Computed properties of WRe2Ag (P4/mmm)

This crystal was built from WMo2Ag (P4/mmm; itself made from Mo by substitution) by replacing Mo by Re.

Method
Structure relaxed by PBEsol in our DFT code. Relaxed separately: the machine-learned potential MACE-MPA-0, r2SCAN (VASP) and optB88-vdW (VASP).

Computing times, on virtual CPUs of a shared Intel Xeon (Granite Rapids) server
Method | k-points | One run
PBEsol (our DFT code) | 9×9×9 | 21 s on 1 CPU
optB88-vdW (VASP) | 9×9×9 | not given
r2SCAN (VASP) | 9×9×9 | not given
MACE-MPA-0 | n/a | under 1 s on 1 CPU
One run is the wall time to compute the 4-atom cell from scratch, at fixed geometry with those k-points, plus any analysis of its bands, orbitals and charges, which differs between methods.

A machine-learned potential finds that this structure, once disturbed, distorts and gains at least 6 meV per atom. The density of states is a broadened average over interpolated bands, and can be 20% or more from the value at the Fermi level itself. The Fermi velocity is from interpolated bands, which at times puts it 10 to 20% too low.

Structure
The crystal is tetragonal (P4/mmm). Its primitive cell in extended XYZ format, in Å:
4
Lattice="3.9359 0 0 0 3.9359 0 0 0 3.8753" pbc="T T T"
Re 0 1.968 0
Re 1.968 0 0
Ag 0 0 1.938
W 1.968 1.968 1.938

Properties
Property | PBEsol | MACE-MPA-0 | r2SCAN | optB88-vdW
Formation energy (eV/atom) | 0.462 | 0.530 | 0.509 | 0.473
Volume per atom (Å³) | 15.01 | 15.47 | 15.18 | 15.54
Bulk modulus (GPa) | 311 | 288 | n/a | n/a
Density of states at E_F (states/eV per atom) | 0.60 | n/a | 0.55 | 0.63
Shear modulus (GPa) | 145 | 83 | n/a | n/a
Debye temperature from elasticity (K) | 379 | 290 | n/a | n/a
Highest phonon at Γ (cm⁻¹) | 214 | 185 | n/a | n/a
Mean Fermi velocity (10⁵ m/s) | 5.2 | n/a | 5.6 | 5.1

It has no band gap in PBEsol, and the states at the Fermi level are mainly Re d.

Stability
At 0 K, PBEsol finds no imaginary vibration at the zone centre, though MACE-MPA-0 finds it unstable, with imaginary vibration at the zone centre (down to 32i cm⁻¹). In PBEsol it is unstable against its elements.